Relaxed structures: Cd5Hg3Se4Te4

In Cd5Hg3Se4Te4, one Te atom in 8 (site 1 of 4) was replaced by P, Cl or As. All runs used one cell of 32 atoms, in which the atoms and the lattice relaxed.

Cd5Hg3Se4Te4 (Pm), relaxed in r2SCAN+rVV10:
{"group": "Pm", "cell": {"a": 7.322, "b": 4.478, "c": 15.419, "beta": 90.01}, "sites": [["Cd", "1a", 0.0098, 0, 0.4256], ["Cd", "1a", 0.5143, 0, 0.0856], ["Cd", "1b", 0.4872, 0.5, 0.3425], ["Cd", "1b", 0.5146, 0.5, 0.8299], ["Cd", "1b", 0.9841, 0.5, 0.1597], ["Hg", "1a", 0.5153, 0, 0.5756], ["Hg", "1a", 0.9923, 0, 0.9138], ["Hg", "1b", 0.99, 0.5, 0.6682], ["Se", "1a", 0.3717, 0, 0.4169], ["Se", "1a", 0.8749, 0, 0.08], ["Se", "1a", 0.8784, 0, 0.5863], ["Se", "1b", 0.8754, 0.5, 0.8333], ["Te", "1a", 0.3759, 0, 0.9159], ["Te", "1b", 0.3692, 0.5, 0.1693], ["Te", "1b", 0.3749, 0.5, 0.6613], ["Te", "1b", 0.872, 0.5, 0.3362]]}

P substituting for Te (site 1 of 4) in Cd5Hg3Se4Te4 (Pm), 1 in 8, relaxed in r2SCAN:
32
Lattice="-7.3407 -4.4096 0 7.3407 -4.4096 0 -0.0001 4.4096 15.5516" pbc="T T T"
Te -2.759 -4.416 1.208
Te 4.582 -4.403 1.208
Hg 0.072 -4.383 1.251
Hg 0.072 -0.027 1.251
Se 0.89 -6.614 2.588
Cd -3.814 -2.205 2.577
Se 0.933 -2.205 2.611
Cd 3.589 -2.205 2.639
Hg 0.078 -6.614 5.139
Te -2.748 -2.205 5.188
Hg 0.092 -2.205 5.163
Te 4.586 -2.205 5.261
Se 0.903 -4.416 6.479
Se 0.903 0.006 6.479
Hg -3.77 -4.378 6.668
Hg 3.571 -4.441 6.668
Cd -0.064 -4.413 8.977
Cd -0.064 0.004 8.977
Se -2.726 -4.38 9.096
Se -2.726 -0.03 9.096
Cd 3.761 -2.205 10.265
Te 0.929 -2.205 10.405
Te 1.005 2.205 10.368
Cd -3.464 -2.205 10.53
P -2.702 -2.205 12.915
Te 4.583 -2.205 12.953
Cd -0.184 -2.205 13.094
Cd 0.063 2.205 13.063
Cd -3.738 -0.232 14.082
Cd 3.603 0.232 14.082
Se -6.399 0.018 14.273
Se 0.941 -0.018 14.273

P substituting for Te (site 1 of 4) in Cd5Hg3Se4Te4 (Pm), 1 in 8, relaxed in PBEsol:
32
Lattice="-7.2694 -4.3699 -0.0001 7.2694 -4.3699 0.0001 0.0002 4.3699 15.4006" pbc="T T T"
Te -2.731 -4.373 1.188
Te 4.538 -4.366 1.188
Hg 0.078 -4.346 1.242
Hg 0.078 -0.024 1.242
Cd -3.777 -2.185 2.547
Se 0.875 -6.555 2.566
Se 0.921 -2.185 2.585
Cd 3.555 -2.185 2.601
Hg 0.082 -6.555 5.104
Te -2.722 -2.185 5.131
Hg 0.092 -2.185 5.117
Te 4.542 -2.185 5.198
Se 0.896 -4.374 6.421
Se 0.896 0.004 6.421
Hg 3.543 -4.397 6.594
Hg -3.726 -4.342 6.594
Cd -0.065 -4.373 8.896
Cd -0.065 0.003 8.896
Se -2.704 -4.339 9.009
Se -2.704 -0.031 9.009
Cd 3.729 -2.185 10.173
Te 0.922 -2.185 10.31
Te 0.994 2.185 10.272
Cd -3.436 -2.185 10.426
P -2.676 -2.185 12.789
Te 4.533 -2.185 12.836
Cd 0.057 2.185 12.938
Cd -0.178 -2.185 12.962
Cd -3.701 -0.229 13.943
Cd 3.569 0.229 13.943
Se -6.339 0.02 14.131
Se 0.931 -0.02 14.131

P substituting for Te (site 1 of 4) in Cd5Hg3Se4Te4 (Pm), 1 in 8, relaxed in r2SCAN+rVV10:
32
Lattice="-7.3054 -4.3746 0.0006 7.3054 -4.3746 -0.0006 -0.0012 4.3746 15.4618" pbc="T T T"
Te -2.743 -4.378 1.199
Te 4.562 -4.371 1.198
Hg 0.069 -4.341 1.244
Hg 0.069 -0.034 1.244
Se 0.876 -6.562 2.57
Cd -3.808 -2.187 2.564
Se 0.936 -2.187 2.597
Cd 3.581 -2.187 2.631
Hg 0.07 -6.562 5.104
Hg 0.089 -2.187 5.128
Te -2.733 -2.187 5.153
Te 4.562 -2.187 5.239
Se 0.892 -4.382 6.44
Se 0.892 0.007 6.44
Hg 3.54 -4.413 6.63
Hg -3.765 -4.337 6.631
Cd -0.067 -4.377 8.924
Cd -0.067 0.002 8.924
Se -2.712 -4.342 9.04
Se -2.712 -0.033 9.04
Cd 3.745 -2.187 10.205
Te 1.006 2.187 10.308
Te 0.931 -2.187 10.351
Cd -3.446 -2.187 10.468
P -2.679 -2.187 12.839
Te 4.565 -2.187 12.88
Cd -0.176 -2.187 13.023
Cd 0.065 2.187 12.987
Cd -3.721 -0.232 14.002
Cd 3.584 0.232 14.001
Se -6.364 0.02 14.194
Se 0.942 -0.02 14.194

Cl substituting for Te (site 1 of 4) in Cd5Hg3Se4Te4 (Pm), 1 in 8, relaxed in r2SCAN:
32
Lattice="-7.3375 -4.5197 -0.009 7.3375 -4.5197 0.009 0.019 4.5197 15.5627" pbc="T T T"
Te -2.736 -4.576 1.249
Te 4.602 -4.463 1.258
Hg 0.148 -4.521 1.419
Hg 0.148 0.001 1.419
Cd -3.722 -2.26 2.549
Se 0.95 -6.78 2.609
Se 0.893 -2.26 2.642
Cd 3.545 -2.26 2.688
Hg 0.154 -6.78 5.181
Te -2.724 -2.26 5.207
Hg 0.142 -2.26 5.244
Te 4.621 -2.26 5.293
Se 0.911 -4.532 6.486
Se 0.911 0.013 6.486
Hg -3.747 -4.494 6.562
Hg 3.591 -4.546 6.571
Cd -0.07 -4.576 8.934
Cd -0.07 0.057 8.934
Se -2.734 -4.528 9.109
Se -2.734 0.008 9.109
Cd -3.536 -2.26 10.201
Cd 3.657 -2.26 10.196
Te 0.821 -2.26 10.307
Te 0.988 2.26 10.364
Cl -2.801 -2.26 12.947
Te 4.593 -2.26 12.879
Cd 0.099 2.26 13.045
Cd 0.265 -2.26 13.055
Se -6.457 -0.016 14.268
Cd -3.81 0.043 14.251
Se 0.88 0.016 14.277
Cd 3.527 -0.043 14.26

Cl substituting for Te (site 1 of 4) in Cd5Hg3Se4Te4 (Pm), 1 in 8, relaxed in PBEsol:
32
Lattice="-7.2696 -4.4725 -0.0075 7.2696 -4.4725 0.0075 0.0158 4.4725 15.4206" pbc="T T T"
Te -2.708 -4.532 1.244
Te 4.561 -4.414 1.252
Hg 0.139 -4.476 1.388
Hg 0.139 0.003 1.388
Cd -3.692 -2.236 2.52
Se 0.936 -6.709 2.585
Se 0.878 -2.236 2.615
Cd 3.506 -2.236 2.667
Hg 0.136 -6.709 5.133
Te -2.71 -2.236 5.153
Hg 0.119 -2.236 5.189
Te 4.571 -2.236 5.245
Se 0.905 -4.484 6.415
Se 0.905 0.011 6.415
Hg 3.562 -4.5 6.531
Hg -3.707 -4.445 6.524
Cd -0.062 -4.531 8.845
Cd -0.062 0.058 8.845
Se -2.705 -4.481 9.029
Se -2.705 0.008 9.029
Cd -3.502 -2.236 10.131
Cd 3.62 -2.236 10.11
Te 0.812 -2.236 10.205
Te 0.977 2.236 10.269
Cl -2.777 -2.236 12.832
Te 4.55 -2.236 12.762
Cd 0.272 -2.236 12.932
Cd 0.094 2.236 12.922
Cd -3.769 0.033 14.119
Cd 3.5 -0.033 14.127
Se -6.4 -0.02 14.151
Se 0.87 0.02 14.158

Cl substituting for Te (site 1 of 4) in Cd5Hg3Se4Te4 (Pm), 1 in 8, relaxed in r2SCAN+rVV10:
32
Lattice="-7.2834 -4.4946 -0.006 7.2834 -4.4946 0.006 0.0126 4.4946 15.448" pbc="T T T"
Te -2.709 -4.561 1.237
Te 4.575 -4.428 1.243
Hg 0.157 -4.492 1.404
Hg 0.157 -0.003 1.404
Cd -3.676 -2.247 2.519
Se 0.955 -6.742 2.575
Se 0.881 -2.247 2.628
Cd 3.517 -2.247 2.681
Hg 0.158 -6.742 5.121
Te -2.691 -2.247 5.165
Hg 0.158 -2.247 5.222
Te 4.593 -2.247 5.265
Se 0.908 -4.517 6.433
Se 0.908 0.022 6.433
Hg -3.713 -4.459 6.522
Hg 3.57 -4.53 6.528
Cd -0.069 -4.569 8.866
Cd -0.069 0.074 8.866
Se -2.717 -4.51 9.05
Se -2.717 0.016 9.05
Cd -3.486 -2.247 10.14
Cd 3.586 -2.247 10.108
Te 0.774 -2.247 10.231
Te 0.997 2.247 10.302
Te 4.543 -2.247 12.769
Cl -2.755 -2.247 12.859
Cd 0.176 -2.247 12.963
Cd 0.08 2.247 12.959
Cd -3.797 0.046 14.143
Cd 3.486 -0.046 14.149
Se -6.431 -0.011 14.164
Se 0.852 0.011 14.17

As substituting for Te (site 1 of 4) in Cd5Hg3Se4Te4 (Pm), 1 in 8, relaxed in r2SCAN:
32
Lattice="-7.3659 -4.4097 0.0005 7.3659 -4.4097 -0.0005 -0.001 4.4097 15.6012" pbc="T T T"
Te -2.766 -4.408 1.231
Te 4.6 -4.411 1.231
Hg 0.064 -4.387 1.285
Hg 0.064 -0.023 1.285
Se 0.897 -6.615 2.612
Cd -3.83 -2.205 2.606
Se 0.935 -2.205 2.632
Cd 3.592 -2.205 2.638
Hg 0.074 -6.615 5.168
Te -2.757 -2.205 5.213
Hg 0.082 -2.205 5.185
Te 4.606 -2.205 5.258
Se 0.908 -4.414 6.501
Se 0.908 0.004 6.501
Hg -3.789 -4.391 6.664
Hg 3.577 -4.428 6.664
Cd -0.068 -4.409 8.999
Cd -0.068 -0.001 8.999
Se -2.733 -4.388 9.094
Se -2.733 -0.022 9.094
Cd 3.779 -2.205 10.275
Te 0.95 -2.205 10.423
Te 0.986 2.205 10.399
Cd -3.513 -2.205 10.475
As -2.691 -2.205 12.928
Te 4.606 -2.205 12.974
Cd -0.095 -2.205 13.133
Cd 0.072 2.205 13.107
Cd -3.774 -0.189 14.174
Cd 3.592 0.189 14.174
Se -6.428 0.008 14.348
Se 0.938 -0.008 14.347

As substituting for Te (site 1 of 4) in Cd5Hg3Se4Te4 (Pm), 1 in 8, relaxed in PBEsol:
32
Lattice="-7.2993 -4.3655 -0.0011 7.2993 -4.3655 0.0011 0.0024 4.3655 15.465" pbc="T T T"
Te -2.738 -4.361 1.212
Te 4.561 -4.37 1.213
Hg 0.073 -4.345 1.278
Hg 0.073 -0.021 1.278
Se 0.883 -6.548 2.595
Cd -3.796 -2.183 2.579
Se 0.924 -2.183 2.612
Cd 3.56 -2.183 2.605
Hg 0.078 -6.548 5.135
Hg 0.083 -2.183 5.146
Te -2.731 -2.183 5.158
Te 4.566 -2.183 5.198
Se 0.902 -4.368 6.452
Se 0.902 0.003 6.452
Hg -3.748 -4.351 6.598
Hg 3.552 -4.38 6.599
Cd -0.068 -4.365 8.925
Cd -0.068 -0.001 8.925
Se -2.711 -4.344 9.012
Se -2.711 -0.022 9.012
Cd 3.748 -2.183 10.194
Te 0.943 -2.183 10.339
Te 0.977 2.183 10.315
Cd -3.487 -2.183 10.377
As -2.663 -2.183 12.81
Te 4.562 -2.183 12.866
Cd -0.083 -2.183 13.014
Cd 0.068 2.183 12.993
Cd -3.738 -0.185 14.052
Cd 3.562 0.185 14.053
Se -6.369 0.009 14.221
Se 0.93 -0.009 14.222

As substituting for Te (site 1 of 4) in Cd5Hg3Se4Te4 (Pm), 1 in 8, relaxed in r2SCAN+rVV10:
32
Lattice="-7.3302 -4.3751 -0.0001 7.3302 -4.3751 0.0001 0.0001 4.3751 15.5099" pbc="T T T"
Te -2.751 -4.371 1.218
Te 4.579 -4.379 1.218
Hg 0.059 -4.348 1.282
Hg 0.059 -0.027 1.282
Se 0.887 -6.563 2.596
Cd -3.819 -2.188 2.592
Se 0.937 -2.188 2.619
Cd 3.582 -2.188 2.628
Hg 0.068 -6.563 5.133
Te -2.741 -2.188 5.178
Hg 0.08 -2.188 5.151
Te 4.584 -2.188 5.232
Se 0.898 -4.38 6.463
Se 0.898 0.005 6.463
Hg -3.783 -4.353 6.626
Hg 3.547 -4.397 6.626
Cd -0.069 -4.372 8.947
Cd -0.069 -0.003 8.947
Se -2.717 -4.351 9.035
Se -2.717 -0.024 9.035
Cd 3.767 -2.188 10.214
Te 0.986 2.188 10.341
Cd -3.496 -2.188 10.41
Te 0.954 -2.188 10.369
As -2.664 -2.188 12.846
Te 4.587 -2.188 12.9
Cd 0.072 2.188 13.033
Cd -0.082 -2.188 13.061
Cd -3.756 -0.193 14.087
Cd 3.574 0.193 14.087
Se -6.391 0.008 14.27
Se 0.939 -0.008 14.27
